Relaxed structures: YRh4CuGa2

In YRh4CuGa2, every Rh atom was replaced by Pd, Pt or Au. Each began in the structure of YRh4CuGa2, and the atoms and the lattice relaxed within its symmetry.

YRh4CuGa2 (P4/mmm), relaxed in r2SCAN+SOC:
{"group": "P4/mmm", "cell": {"a": 4.344, "c": 6.232}, "sites": [["Cu", "1d", 0.5, 0.5, 0.5], ["Ga", "1b", 0, 0, 0.5], ["Ga", "1c", 0.5, 0.5, 0], ["Rh", "4i", 0, 0.5, 0.2726], ["Y", "1a", 0, 0, 0]]}

YPd4CuGa2 (P4/mmm), relaxed in PBEsol:
{"group": "P4/mmm", "cell": {"a": 4.388, "c": 6.397}, "sites": [["Cu", "1d", 0.5, 0.5, 0.5], ["Ga", "1b", 0, 0, 0.5], ["Ga", "1c", 0.5, 0.5, 0], ["Pd", "4i", 0, 0.5, 0.2745], ["Y", "1a", 0, 0, 0]]}

YPd4CuGa2 (P4/mmm), relaxed in r2SCAN+SOC:
{"group": "P4/mmm", "cell": {"a": 4.42, "c": 6.441}, "sites": [["Cu", "1d", 0.5, 0.5, 0.5], ["Ga", "1b", 0, 0, 0.5], ["Ga", "1c", 0.5, 0.5, 0], ["Pd", "4i", 0, 0.5, 0.2753], ["Y", "1a", 0, 0, 0]]}

YPt4CuGa2 (P4/mmm), unstable to distortion according to a learned potential, relaxed in PBEsol:
{"group": "P4/mmm", "cell": {"a": 4.084, "c": 7.417}, "sites": [["Cu", "1d", 0.5, 0.5, 0.5], ["Ga", "1b", 0, 0, 0.5], ["Ga", "1c", 0.5, 0.5, 0], ["Pt", "4i", 0, 0.5, 0.272], ["Y", "1a", 0, 0, 0]]}

YPt4CuGa2 (P4/mmm), unstable to distortion according to a learned potential, relaxed in r2SCAN+SOC:
{"group": "P4/mmm", "cell": {"a": 4.118, "c": 7.418}, "sites": [["Cu", "1d", 0.5, 0.5, 0.5], ["Ga", "1b", 0, 0, 0.5], ["Ga", "1c", 0.5, 0.5, 0], ["Pt", "4i", 0, 0.5, 0.2737], ["Y", "1a", 0, 0, 0]]}

YAu4CuGa2 (P4/mmm), unstable to distortion according to a learned potential, relaxed in PBEsol:
{"group": "P4/mmm", "cell": {"a": 4.497, "c": 6.85}, "sites": [["Au", "4i", 0, 0.5, 0.2803], ["Cu", "1d", 0.5, 0.5, 0.5], ["Ga", "1b", 0, 0, 0.5], ["Ga", "1c", 0.5, 0.5, 0], ["Y", "1a", 0, 0, 0]]}

YAu4CuGa2 (P4/mmm), unstable to distortion according to a learned potential, relaxed in r2SCAN+SOC:
{"group": "P4/mmm", "cell": {"a": 4.527, "c": 6.886}, "sites": [["Au", "4i", 0, 0.5, 0.2818], ["Cu", "1d", 0.5, 0.5, 0.5], ["Ga", "1b", 0, 0, 0.5], ["Ga", "1c", 0.5, 0.5, 0], ["Y", "1a", 0, 0, 0]]}

YPt4CuGa2 (P4/mmm), held on the lattice of YRh4CuGa2, relaxed in r2SCAN:
{"group": "P4/mmm", "cell": {"a": 4.344, "c": 6.232}, "sites": [["Cu", "1d", 0.5, 0.5, 0.5], ["Ga", "1b", 0, 0, 0.5], ["Ga", "1c", 0.5, 0.5, 0], ["Pt", "4i", 0, 0.5, 0.2732], ["Y", "1a", 0, 0, 0]]}

YPt4CuGa2 (P4/mmm), held on the lattice of YRh4CuGa2, relaxed in PBEsol:
{"group": "P4/mmm", "cell": {"a": 4.32, "c": 6.197}, "sites": [["Cu", "1d", 0.5, 0.5, 0.5], ["Ga", "1b", 0, 0, 0.5], ["Ga", "1c", 0.5, 0.5, 0], ["Pt", "4i", 0, 0.5, 0.2725], ["Y", "1a", 0, 0, 0]]}

YPt4CuGa2 (P4/mmm), held on the lattice of YRh4CuGa2, relaxed in r2SCAN+SOC:
{"group": "P4/mmm", "cell": {"a": 4.344, "c": 6.232}, "sites": [["Cu", "1d", 0.5, 0.5, 0.5], ["Ga", "1b", 0, 0, 0.5], ["Ga", "1c", 0.5, 0.5, 0], ["Pt", "4i", 0, 0.5, 0.2736], ["Y", "1a", 0, 0, 0]]}
